Relaxed structures: Ga7AlN6As2

In Ga7AlN6As2, one Ga atom in 21 (site 4 of 7) was replaced by Si or Zn. All runs used one cell of 48 atoms, in which the atoms and the lattice relaxed.

Ga7AlN6As2 (P3m1), relaxed in r2SCAN:
{"group": "P3m1", "cell": {"a": 3.348, "c": 22.479}, "sites": [["Al", "1a", 0, 0, 0.6386], ["As", "1a", 0, 0, 0.4738], ["As", "1c", "2/3", "1/3", 0.0837], ["Ga", "1a", 0, 0, 0.139], ["Ga", "1a", 0, 0, 0.3639], ["Ga", "1a", 0, 0, 0.8612], ["Ga", "1c", "2/3", "1/3", 0.2512], ["Ga", "1c", "2/3", "1/3", 0.5287], ["Ga", "1c", "2/3", "1/3", 0.7487], ["Ga", "1c", "2/3", "1/3", 0.9737], ["N", "1a", 0, 0, 0.2256], ["N", "1a", 0, 0, 0.7225], ["N", "1a", 0, 0, 0.9489], ["N", "1c", "2/3", "1/3", 0.3388], ["N", "1c", "2/3", "1/3", 0.6156], ["N", "1c", "2/3", "1/3", 0.8359]]}

Ga7AlN6As2 (P3m1), relaxed in PBEsol:
{"group": "P3m1", "cell": {"a": 3.329, "c": 22.647}, "sites": [["Al", "1a", 0, 0, 0.6393], ["As", "1a", 0, 0, 0.4731], ["As", "1c", "2/3", "1/3", 0.0825], ["Ga", "1a", 0, 0, 0.1399], ["Ga", "1a", 0, 0, 0.3635], ["Ga", "1a", 0, 0, 0.861], ["Ga", "1c", "2/3", "1/3", 0.2515], ["Ga", "1c", "2/3", "1/3", 0.53], ["Ga", "1c", "2/3", "1/3", 0.749], ["Ga", "1c", "2/3", "1/3", 0.9727], ["N", "1a", 0, 0, 0.2257], ["N", "1a", 0, 0, 0.7228], ["N", "1a", 0, 0, 0.9483], ["N", "1c", "2/3", "1/3", 0.3387], ["N", "1c", "2/3", "1/3", 0.6163], ["N", "1c", "2/3", "1/3", 0.8357]]}

Ga7AlN6As2 (P3m1), relaxed in HSE06:
{"group": "P3m1", "cell": {"a": 3.349, "c": 22.447}, "sites": [["Al", "1a", 0, 0, 0.6387], ["As", "1a", 0, 0, 0.4739], ["As", "1c", "2/3", "1/3", 0.0836], ["Ga", "1a", 0, 0, 0.139], ["Ga", "1a", 0, 0, 0.364], ["Ga", "1a", 0, 0, 0.861], ["Ga", "1c", "2/3", "1/3", 0.2512], ["Ga", "1c", "2/3", "1/3", 0.5288], ["Ga", "1c", "2/3", "1/3", 0.7485], ["Ga", "1c", "2/3", "1/3", 0.9736], ["N", "1a", 0, 0, 0.2257], ["N", "1a", 0, 0, 0.7227], ["N", "1a", 0, 0, 0.9488], ["N", "1c", "2/3", "1/3", 0.3388], ["N", "1c", "2/3", "1/3", 0.6158], ["N", "1c", "2/3", "1/3", 0.8359]]}

Si substituting for Ga (site 4 of 7) in Ga7AlN6As2 (P3m1), 1 in 21, relaxed in r2SCAN:
{"group": "P31m", "cell": {"a": 5.813, "c": 22.403}, "sites": [["Al", "3c", 0, 0.6623, 0.3624], ["As", "1a", 0, 0, 0.916], ["As", "2b", "1/3", "2/3", 0.9159], ["As", "3c", 0, 0.6742, 0.5238], ["Ga", "1a", 0, 0, 0.0261], ["Ga", "1a", 0, 0, 0.2512], ["Ga", "1a", 0, 0, 0.7487], ["Ga", "2b", "1/3", "2/3", 0.0259], ["Ga", "2b", "1/3", "2/3", 0.252], ["Ga", "2b", "1/3", "2/3", 0.4709], ["Ga", "2b", "1/3", "2/3", 0.7484], ["Ga", "3c", 0, 0.6664, 0.1388], ["Ga", "3c", 0, 0.6667, 0.8609], ["Ga", "3c", 0, 0.6676, 0.636], ["N", "1a", 0, 0, 0.1642], ["N", "1a", 0, 0, 0.3917], ["N", "1a", 0, 0, 0.6604], ["N", "2b", "1/3", "2/3", 0.1647], ["N", "2b", "1/3", "2/3", 0.3839], ["N", "2b", "1/3", "2/3", 0.66], ["N", "3c", 0, 0.6665, 0.0511], ["N", "3c", 0, 0.6667, 0.7738], ["N", "3c", 0, 0.6693, 0.2787], ["Si", "1a", 0, 0, 0.472]]}

Si substituting for Ga (site 4 of 7) in Ga7AlN6As2 (P3m1), 1 in 21, relaxed in PBEsol:
{"group": "P31m", "cell": {"a": 5.783, "c": 22.533}, "sites": [["Al", "3c", 0, 0.6632, 0.3622], ["As", "1a", 0, 0, 0.9172], ["As", "2b", "1/3", "2/3", 0.917], ["As", "3c", 0, 0.6738, 0.5243], ["Ga", "1a", 0, 0, 0.0274], ["Ga", "1a", 0, 0, 0.2513], ["Ga", "1a", 0, 0, 0.7478], ["Ga", "2b", "1/3", "2/3", 0.0272], ["Ga", "2b", "1/3", "2/3", 0.2522], ["Ga", "2b", "1/3", "2/3", 0.4699], ["Ga", "2b", "1/3", "2/3", 0.7477], ["Ga", "3c", 0, 0.6663, 0.1395], ["Ga", "3c", 0, 0.6669, 0.8598], ["Ga", "3c", 0, 0.6671, 0.6355], ["N", "1a", 0, 0, 0.1646], ["N", "1a", 0, 0, 0.3909], ["N", "1a", 0, 0, 0.6599], ["N", "2b", "1/3", "2/3", 0.1652], ["N", "2b", "1/3", "2/3", 0.3834], ["N", "2b", "1/3", "2/3", 0.6598], ["N", "3c", 0, 0.6664, 0.0518], ["N", "3c", 0, 0.6669, 0.7734], ["N", "3c", 0, 0.6692, 0.2785], ["Si", "1a", 0, 0, 0.4712]]}

Si substituting for Ga (site 4 of 7) in Ga7AlN6As2 (P3m1), 1 in 21, relaxed in HSE06:
{"group": "P31m", "cell": {"a": 5.814, "c": 22.392}, "sites": [["Al", "3c", 0, 0.6623, 0.3621], ["As", "1a", 0, 0, 0.916], ["As", "2b", "1/3", "2/3", 0.916], ["As", "3c", 0, 0.6744, 0.5236], ["Ga", "1a", 0, 0, 0.0261], ["Ga", "1a", 0, 0, 0.2511], ["Ga", "1a", 0, 0, 0.7491], ["Ga", "2b", "1/3", "2/3", 0.026], ["Ga", "2b", "1/3", "2/3", 0.252], ["Ga", "2b", "1/3", "2/3", 0.4702], ["Ga", "2b", "1/3", "2/3", 0.7488], ["Ga", "3c", 0, 0.6664, 0.1389], ["Ga", "3c", 0, 0.6667, 0.8611], ["Ga", "3c", 0, 0.6676, 0.6366], ["N", "1a", 0, 0, 0.1643], ["N", "1a", 0, 0, 0.3914], ["N", "1a", 0, 0, 0.6606], ["N", "2b", "1/3", "2/3", 0.1648], ["N", "2b", "1/3", "2/3", 0.3834], ["N", "2b", "1/3", "2/3", 0.6602], ["N", "3c", 0, 0.6665, 0.0512], ["N", "3c", 0, 0.6666, 0.7738], ["N", "3c", 0, 0.6694, 0.2784], ["Si", "1a", 0, 0, 0.4715]]}

Zn substituting for Ga (site 4 of 7) in Ga7AlN6As2 (P3m1), 1 in 21, relaxed in r2SCAN:
{"group": "P31m", "cell": {"a": 5.764, "c": 22.567}, "sites": [["Al", "3c", 0, 0.6675, 0.3609], ["As", "1a", 0, 0, 0.9168], ["As", "2b", "1/3", "2/3", 0.917], ["As", "3c", 0, 0.6804, 0.5273], ["Ga", "1a", 0, 0, 0.0266], ["Ga", "1a", 0, 0, 0.2522], ["Ga", "1a", 0, 0, 0.7487], ["Ga", "2b", "1/3", "2/3", 0.0268], ["Ga", "2b", "1/3", "2/3", 0.2508], ["Ga", "2b", "1/3", "2/3", 0.4727], ["Ga", "2b", "1/3", "2/3", 0.7487], ["Ga", "3c", 0, 0.6662, 0.6357], ["Ga", "3c", 0, 0.6664, 0.8609], ["Ga", "3c", 0, 0.6672, 0.139], ["N", "1a", 0, 0, 0.1645], ["N", "1a", 0, 0, 0.379], ["N", "1a", 0, 0, 0.6621], ["N", "2b", "1/3", "2/3", 0.1637], ["N", "2b", "1/3", "2/3", 0.3855], ["N", "2b", "1/3", "2/3", 0.6619], ["N", "3c", 0, 0.6639, 0.277], ["N", "3c", 0, 0.6665, 0.775], ["N", "3c", 0, 0.667, 0.0513], ["Zn", "1a", 0, 0, 0.4646]]}

Zn substituting for Ga (site 4 of 7) in Ga7AlN6As2 (P3m1), 1 in 21, relaxed in PBEsol:
{"group": "P31m", "cell": {"a": 5.734, "c": 22.735}, "sites": [["Al", "3c", 0, 0.6668, 0.3604], ["As", "1a", 0, 0, 0.9178], ["As", "2b", "1/3", "2/3", 0.9181], ["As", "3c", 0, 0.6838, 0.5277], ["Ga", "1a", 0, 0, 0.0274], ["Ga", "1a", 0, 0, 0.2519], ["Ga", "1a", 0, 0, 0.7485], ["Ga", "2b", "1/3", "2/3", 0.0277], ["Ga", "2b", "1/3", "2/3", 0.2505], ["Ga", "2b", "1/3", "2/3", 0.4716], ["Ga", "2b", "1/3", "2/3", 0.7485], ["Ga", "3c", 0, 0.6662, 0.6362], ["Ga", "3c", 0, 0.6663, 0.86], ["Ga", "3c", 0, 0.6673, 0.1393], ["N", "1a", 0, 0, 0.1649], ["N", "1a", 0, 0, 0.3784], ["N", "1a", 0, 0, 0.6621], ["N", "2b", "1/3", "2/3", 0.1641], ["N", "2b", "1/3", "2/3", 0.3851], ["N", "2b", "1/3", "2/3", 0.6619], ["N", "3c", 0, 0.6639, 0.2768], ["N", "3c", 0, 0.6665, 0.7747], ["N", "3c", 0, 0.667, 0.052], ["Zn", "1a", 0, 0, 0.4627]]}

Zn substituting for Ga (site 4 of 7) in Ga7AlN6As2 (P3m1), 1 in 21, relaxed in HSE06:
{"group": "P31m", "cell": {"a": 5.763, "c": 22.568}, "sites": [["Al", "3c", 0, 0.6673, 0.3606], ["As", "1a", 0, 0, 0.9171], ["As", "2b", "1/3", "2/3", 0.9173], ["As", "3c", 0, 0.681, 0.5274], ["Ga", "1a", 0, 0, 0.0269], ["Ga", "1a", 0, 0, 0.2523], ["Ga", "1a", 0, 0, 0.7488], ["Ga", "2b", "1/3", "2/3", 0.0272], ["Ga", "2b", "1/3", "2/3", 0.2508], ["Ga", "2b", "1/3", "2/3", 0.4724], ["Ga", "2b", "1/3", "2/3", 0.7488], ["Ga", "3c", 0, 0.6662, 0.6359], ["Ga", "3c", 0, 0.6664, 0.8609], ["Ga", "3c", 0, 0.6673, 0.1393], ["N", "1a", 0, 0, 0.1646], ["N", "1a", 0, 0, 0.3781], ["N", "1a", 0, 0, 0.6622], ["N", "2b", "1/3", "2/3", 0.1637], ["N", "2b", "1/3", "2/3", 0.3852], ["N", "2b", "1/3", "2/3", 0.662], ["N", "3c", 0, 0.6637, 0.2766], ["N", "3c", 0, 0.6665, 0.775], ["N", "3c", 0, 0.667, 0.0516], ["Zn", "1a", 0, 0, 0.4638]]}
